Lu4NiAl12 (Im-3m)

The starting structure is that of Lu4NiGa12 (Im-3m), with Ga replaced by Al.

VASP relaxed the atoms and the lattice in PBE, with PBE PAW potentials (Al, Ni_pv, Lu_3), a 520 eV cutoff, Gaussian smearing of 0.1 eV and 5×5×5 k-points along the computed cell's own vectors. The spins are collinear and spin–orbit coupling is left out, so no moment has an orbital part. An atom's moment is the part within a sphere round it, so the atoms' moments needn't add up to the cell's.

Computing times, on virtual CPUs of a shared Intel Xeon server
Method | k-points | Work | Runs | Total CPU time
PBE (VASP) | 5×5×5 | 1 cell of 17 atoms, relaxed | 2 | 9.8 min
A total includes any relaxation, mostly from another method's geometry, and further runs for band edges, spin states, other properties or references, whose cells and meshes can differ.

The PBE formation energy is against the pure elements, each relaxed by the same method, and has no fitted corrections. In a test on known compounds, such values lay typically 0.05 eV per atom from measured enthalpies, and over 0.18 in one case of ten. It doesn't show whether the crystal is stable against other compounds.

Net spin moment of the 17-atom cell: PBE gives 0.00 μB
Formation energy: PBE gives −0.444 eV/atom
Volume: PBE gives 18.07 Å³ per atom

In PBE the state given has no atom with a moment of 0.1 μB or more, and no gap or one of under 0.1 eV. Its spins started with sizes of 1.5 μB on Ni. The crystal was relaxed from a start with parallel spins. No antiparallel start was tried, and one might keep its moments. The relaxation kept the symmetry of the atoms and their starting spins. Any distortions of under 0.02 Å were then averaged out.

The crystal is cubic (Im-3m). Its 17-atom cell in POSCAR format:
Lu4NiAl12
1.0
-4.2505 4.2505 4.2505
4.2505 -4.2505 4.2505
4.2505 4.2505 -4.2505
Al Ni Lu
12 1 4
Direct
0.75 0.25 0.5
0.75 0.5 0.25
0.5 0.25 0.75
0.25 0.5 0.75
0.25 0.75 0.5
0.5 0.75 0.25
0.7173 0.7173 0
0.2827 0 0.2827
0 0.2827 0.2827
0.2827 0.2827 0
0.7173 0 0.7173
0 0.7173 0.7173
0 0 0
0 0 0.5
0 0.5 0
0.5 0 0
0.5 0.5 0.5

Spin moments in μB, in the same order of atoms:
PBE: 0.00 0.00 0.00 0.00 0.00 0.00 0.00 0.00 0.00 0.00 0.00 0.00 0.00 0.00 0.00 0.00 0.00